Relaxed structures: Au4In3Sn3Sb2

Biaxial strain was applied to Au4In3Sn3Sb2 in the (0001) plane. Positive strain is tensile. The atoms and the rest of the lattice relaxed, so that the only stress is the imposed one.

Au4In3Sn3Sb2 (R3m), relaxed in PBEsol:
{"group": "R3m", "cell": {"a": 4.647, "c": 47.251}, "sites": [["Au", "3a", 0, 0, 0.2493], ["Au", "3a", 0, 0, 0.499], ["Au", "3a", 0, 0, 0.7516], ["Au", "3a", 0, 0, 0.9993], ["In", "3a", 0, 0, 0.4392], ["In", "3a", 0, 0, 0.5615], ["In", "3a", 0, 0, 0.811], ["Sb", "3a", 0, 0, 0.1881], ["Sb", "3a", 0, 0, 0.689], ["Sn", "3a", 0, 0, 0.0641], ["Sn", "3a", 0, 0, 0.3111], ["Sn", "3a", 0, 0, 0.9367]]}

Au4In3Sn3Sb2 (R3m), relaxed in HSE06:
{"group": "R3m", "cell": {"a": 4.686, "c": 47.483}, "sites": [["Au", "3a", 0, 0, 0.0006], ["Au", "3a", 0, 0, 0.2486], ["Au", "3a", 0, 0, 0.5009], ["Au", "3a", 0, 0, 0.7506], ["In", "3a", 0, 0, 0.1891], ["In", "3a", 0, 0, 0.4383], ["In", "3a", 0, 0, 0.5609], ["Sb", "3a", 0, 0, 0.3112], ["Sb", "3a", 0, 0, 0.8119], ["Sn", "3a", 0, 0, 0.0634], ["Sn", "3a", 0, 0, 0.6889], ["Sn", "3a", 0, 0, 0.9357]]}

Au4In3Sn3Sb2 (R3m), -0.5% biaxial strain in the (0001) plane, relaxed in r2SCAN:
{"group": "R3m", "cell": {"a": 4.629, "c": 48.541}, "sites": [["Au", "3a", 0, 0, 0.0017], ["Au", "3a", 0, 0, 0.2475], ["Au", "3a", 0, 0, 0.5015], ["Au", "3a", 0, 0, 0.7507], ["In", "3a", 0, 0, 0.1892], ["In", "3a", 0, 0, 0.4392], ["In", "3a", 0, 0, 0.5602], ["Sb", "3a", 0, 0, 0.3105], ["Sb", "3a", 0, 0, 0.8111], ["Sn", "3a", 0, 0, 0.0633], ["Sn", "3a", 0, 0, 0.6894], ["Sn", "3a", 0, 0, 0.9356]]}

Au4In3Sn3Sb2 (R3m), -0.5% biaxial strain in the (0001) plane, relaxed in PBEsol:
{"group": "R3m", "cell": {"a": 4.624, "c": 47.627}, "sites": [["Au", "3a", 0, 0, 0.0008], ["Au", "3a", 0, 0, 0.2482], ["Au", "3a", 0, 0, 0.501], ["Au", "3a", 0, 0, 0.7508], ["In", "3a", 0, 0, 0.1892], ["In", "3a", 0, 0, 0.4388], ["In", "3a", 0, 0, 0.5605], ["Sb", "3a", 0, 0, 0.3108], ["Sb", "3a", 0, 0, 0.8117], ["Sn", "3a", 0, 0, 0.0631], ["Sn", "3a", 0, 0, 0.6892], ["Sn", "3a", 0, 0, 0.9359]]}

Au4In3Sn3Sb2 (R3m), -0.5% biaxial strain in the (0001) plane, relaxed in HSE06:
{"group": "R3m", "cell": {"a": 4.664, "c": 47.855}, "sites": [["Au", "3a", 0, 0, 0.0007], ["Au", "3a", 0, 0, 0.2484], ["Au", "3a", 0, 0, 0.501], ["Au", "3a", 0, 0, 0.7507], ["In", "3a", 0, 0, 0.1893], ["In", "3a", 0, 0, 0.4386], ["In", "3a", 0, 0, 0.5606], ["Sb", "3a", 0, 0, 0.311], ["Sb", "3a", 0, 0, 0.8117], ["Sn", "3a", 0, 0, 0.0632], ["Sn", "3a", 0, 0, 0.6891], ["Sn", "3a", 0, 0, 0.9358]]}

Au4In3Sn3Sb2 (R3m), +0.5% biaxial strain in the (0001) plane, relaxed in r2SCAN:
{"group": "R3m", "cell": {"a": 4.676, "c": 47.767}, "sites": [["Au", "3a", 0, 0, 0.2496], ["Au", "3a", 0, 0, 0.4986], ["Au", "3a", 0, 0, 0.7521], ["Au", "3a", 0, 0, 0.9985], ["In", "3a", 0, 0, 0.4393], ["In", "3a", 0, 0, 0.5614], ["In", "3a", 0, 0, 0.811], ["Sb", "3a", 0, 0, 0.1884], ["Sb", "3a", 0, 0, 0.6892], ["Sn", "3a", 0, 0, 0.0644], ["Sn", "3a", 0, 0, 0.311], ["Sn", "3a", 0, 0, 0.9365]]}

Au4In3Sn3Sb2 (R3m), +0.5% biaxial strain in the (0001) plane, relaxed in PBEsol:
{"group": "R3m", "cell": {"a": 4.67, "c": 46.844}, "sites": [["Au", "3a", 0, 0, 0.2494], ["Au", "3a", 0, 0, 0.4991], ["Au", "3a", 0, 0, 0.7515], ["Au", "3a", 0, 0, 0.9994], ["In", "3a", 0, 0, 0.4389], ["In", "3a", 0, 0, 0.5619], ["In", "3a", 0, 0, 0.8112], ["Sb", "3a", 0, 0, 0.1878], ["Sb", "3a", 0, 0, 0.6887], ["Sn", "3a", 0, 0, 0.0642], ["Sn", "3a", 0, 0, 0.3113], ["Sn", "3a", 0, 0, 0.9365]]}

Au4In3Sn3Sb2 (R3m), +0.5% biaxial strain in the (0001) plane, relaxed in HSE06:
{"group": "R3m", "cell": {"a": 4.711, "c": 47.026}, "sites": [["Au", "3a", 0, 0, 0.2496], ["Au", "3a", 0, 0, 0.4992], ["Au", "3a", 0, 0, 0.7512], ["Au", "3a", 0, 0, 0.9995], ["In", "3a", 0, 0, 0.4388], ["In", "3a", 0, 0, 0.5622], ["In", "3a", 0, 0, 0.8111], ["Sb", "3a", 0, 0, 0.1878], ["Sb", "3a", 0, 0, 0.6885], ["Sn", "3a", 0, 0, 0.0643], ["Sn", "3a", 0, 0, 0.3114], ["Sn", "3a", 0, 0, 0.9365]]}

Au4In3Sn3Sb2 (R3m), +1% biaxial strain in the (0001) plane, relaxed in r2SCAN:
{"group": "R3m", "cell": {"a": 4.699, "c": 47.336}, "sites": [["Au", "3a", 0, 0, 0.0013], ["Au", "3a", 0, 0, 0.2481], ["Au", "3a", 0, 0, 0.5013], ["Au", "3a", 0, 0, 0.7503], ["In", "3a", 0, 0, 0.1888], ["In", "3a", 0, 0, 0.4383], ["In", "3a", 0, 0, 0.5611], ["Sb", "3a", 0, 0, 0.3111], ["Sb", "3a", 0, 0, 0.8118], ["Sn", "3a", 0, 0, 0.0636], ["Sn", "3a", 0, 0, 0.6887], ["Sn", "3a", 0, 0, 0.9356]]}

Au4In3Sn3Sb2 (R3m), +1% biaxial strain in the (0001) plane, relaxed in PBEsol:
{"group": "R3m", "cell": {"a": 4.693, "c": 46.423}, "sites": [["Au", "3a", 0, 0, 0.2496], ["Au", "3a", 0, 0, 0.4992], ["Au", "3a", 0, 0, 0.7513], ["Au", "3a", 0, 0, 0.9995], ["In", "3a", 0, 0, 0.4386], ["In", "3a", 0, 0, 0.5622], ["In", "3a", 0, 0, 0.8114], ["Sb", "3a", 0, 0, 0.1876], ["Sb", "3a", 0, 0, 0.6883], ["Sn", "3a", 0, 0, 0.0643], ["Sn", "3a", 0, 0, 0.3116], ["Sn", "3a", 0, 0, 0.9363]]}

Au4In3Sn3Sb2 (R3m), +1% biaxial strain in the (0001) plane, relaxed in HSE06:
{"group": "R3m", "cell": {"a": 4.734, "c": 46.611}, "sites": [["Au", "3a", 0, 0, 0.0004], ["Au", "3a", 0, 0, 0.249], ["Au", "3a", 0, 0, 0.5007], ["Au", "3a", 0, 0, 0.7503], ["In", "3a", 0, 0, 0.1887], ["In", "3a", 0, 0, 0.4374], ["In", "3a", 0, 0, 0.5615], ["Sb", "3a", 0, 0, 0.3119], ["Sb", "3a", 0, 0, 0.8125], ["Sn", "3a", 0, 0, 0.0637], ["Sn", "3a", 0, 0, 0.6883], ["Sn", "3a", 0, 0, 0.9356]]}

Au4In3Sn3Sb2 (R3m), +1% biaxial strain in the (0001) plane, other dimensions held, relaxed in r2SCAN:
{"group": "R3m", "cell": {"a": 4.699, "c": 48.165}, "sites": [["Au", "3a", 0, 0, 0.0017], ["Au", "3a", 0, 0, 0.2477], ["Au", "3a", 0, 0, 0.5015], ["Au", "3a", 0, 0, 0.7504], ["In", "3a", 0, 0, 0.1889], ["In", "3a", 0, 0, 0.4387], ["In", "3a", 0, 0, 0.5607], ["Sb", "3a", 0, 0, 0.3108], ["Sb", "3a", 0, 0, 0.8115], ["Sn", "3a", 0, 0, 0.0635], ["Sn", "3a", 0, 0, 0.689], ["Sn", "3a", 0, 0, 0.9356]]}

Au4In3Sn3Sb2 (R3m), +1% biaxial strain in the (0001) plane, other dimensions held, relaxed in PBEsol:
{"group": "R3m", "cell": {"a": 4.693, "c": 47.251}, "sites": [["Au", "3a", 0, 0, 0.2494], ["Au", "3a", 0, 0, 0.4991], ["Au", "3a", 0, 0, 0.7516], ["Au", "3a", 0, 0, 0.9993], ["In", "3a", 0, 0, 0.439], ["In", "3a", 0, 0, 0.5618], ["In", "3a", 0, 0, 0.8112], ["Sb", "3a", 0, 0, 0.1879], ["Sb", "3a", 0, 0, 0.6887], ["Sn", "3a", 0, 0, 0.0642], ["Sn", "3a", 0, 0, 0.3113], ["Sn", "3a", 0, 0, 0.9365]]}

Au4In3Sn3Sb2 (R3m), +1% biaxial strain in the (0001) plane, other dimensions held, relaxed in HSE06:
{"group": "R3m", "cell": {"a": 4.734, "c": 47.452}, "sites": [["Au", "3a", 0, 0, 0.0006], ["Au", "3a", 0, 0, 0.2487], ["Au", "3a", 0, 0, 0.5009], ["Au", "3a", 0, 0, 0.7505], ["In", "3a", 0, 0, 0.1889], ["In", "3a", 0, 0, 0.438], ["In", "3a", 0, 0, 0.5611], ["Sb", "3a", 0, 0, 0.3114], ["Sb", "3a", 0, 0, 0.8121], ["Sn", "3a", 0, 0, 0.0635], ["Sn", "3a", 0, 0, 0.6886], ["Sn", "3a", 0, 0, 0.9357]]}
